K3MnB2O6 (Pnnm)

The starting structure is that of K3YB2O6 (Pnnm), with Y replaced by Mn.

Method
VASP relaxed the atoms and the lattice in PBE+U, with PBE PAW potentials (B, O, K_sv, Mn_pv), a 520 eV cutoff, Gaussian smearing of 0.05 eV, U = 3.9 eV on Mn d and 3×2×5 k-points along the computed cell's own vectors. r2SCAN was run once at that geometry, with no U, from the same starting spins. The spins are collinear and spin–orbit coupling is left out, so no moment has an orbital part. An atom's moment is the part within a sphere round it, so the atoms' moments needn't add up to the cell's. In a test, such moments on V to Ni lay typically 0.2 to 0.4 μB from measured ordered moments. In a test, a search of spin orders like the one below ended with antiparallel spins for three in four known antiferromagnets, and with parallel ones for seven in eight ferromagnets.

Computing times, on virtual CPUs of a shared Intel Xeon server
Method | k-points | Work | Runs | Total CPU time
PBE+U (VASP) | 3×2×5 | 1 cell of 24 atoms, relaxed | 3 | 64 min
r2SCAN (VASP) | 3×2×5 | 1 cell of 24 atoms, fixed geometry | 1 | 55 min
A total includes any relaxation, mostly from another method's geometry, and further runs for band edges, spin states, other properties or references, whose cells and meshes can differ.

The atoms moved far, or the cell changed much in shape, as it relaxed. So its bonds may not be those of the starting structure. The PBE+U formation energy is against the pure elements, each relaxed by the same method but with no U on Mn. It includes the fitted corrections of Wang et al. (2021) that the Materials Project uses: −0.687 eV for each O and −1.668 eV for each Mn. In a test on known compounds, such values lay typically 0.05 eV per atom from measured enthalpies, and over 0.18 in one case of ten. It doesn't show whether the crystal is stable against other compounds.

Structure
The crystal is orthorhombic (Pnnm). Its 24-atom cell in POSCAR format:
K3MnB2O6
1.0
7.4856 0 0
0 10.1419 0
0 0 5.0568
B O K Mn
4 12 6 2
Direct
0.863 0.3907 0
0.137 0.6093 0
0.637 0.8907 0.5
0.363 0.1093 0.5
0.324 0.0389 0.7361
0.1761 0.5389 0.2361
0.4199 0.2355 0.5
0.676 0.9611 0.7361
0.324 0.0389 0.2639
0.824 0.4611 0.2361
0.1761 0.5389 0.7639
0.676 0.9611 0.2639
0.824 0.4611 0.7639
0.0801 0.7355 0
0.9199 0.2645 0
0.5801 0.7645 0.5
0.2724 0.2933 0
0.7276 0.7067 0
0.7724 0.2067 0.5
0.5 0.5 0.5
0.2276 0.7933 0.5
0 0 0
0.5 0 0
0 0.5 0.5

Spin moments in μB, in the same order of atoms:
PBE+U: 0.01 0.01 0.01 0.01 −0.01 −0.01 0.01 −0.01 −0.01 −0.01 −0.01 −0.01 −0.01 0.01 0.01 0.01 0.00 0.00 0.00 0.00 0.00 0.00 3.82 3.82
r2SCAN: 0.01 0.01 0.01 0.01 0.02 0.02 0.01 0.02 0.02 0.02 0.02 0.02 0.02 0.01 0.01 0.01 0.00 0.00 0.00 0.00 0.00 0.00 3.68 3.68

Results
Property | Method and value
Net spin moment of the 24-atom cell | PBE+U gives 8.00 μB, r2SCAN gives 8.00 μB
Formation energy | PBE+U gives −2.373 eV/atom
Volume | PBE+U gives 16.00 Å³ per atom

In PBE+U the state given has parallel spins, and a gap at the computed k-points. Its spins started with sizes of 5 μB on Mn. The crystal was first relaxed from a start with parallel spins, and one other pattern of signs was then tried at that geometry. The first state is the one given. The other had antiparallel spins that cancel, and lay within 1 meV per atom of Mn of it, above or below. So small a difference leaves the true order open. The relaxation kept the symmetry of the atoms and their starting spins. Any distortions of under 0.02 Å were then averaged out.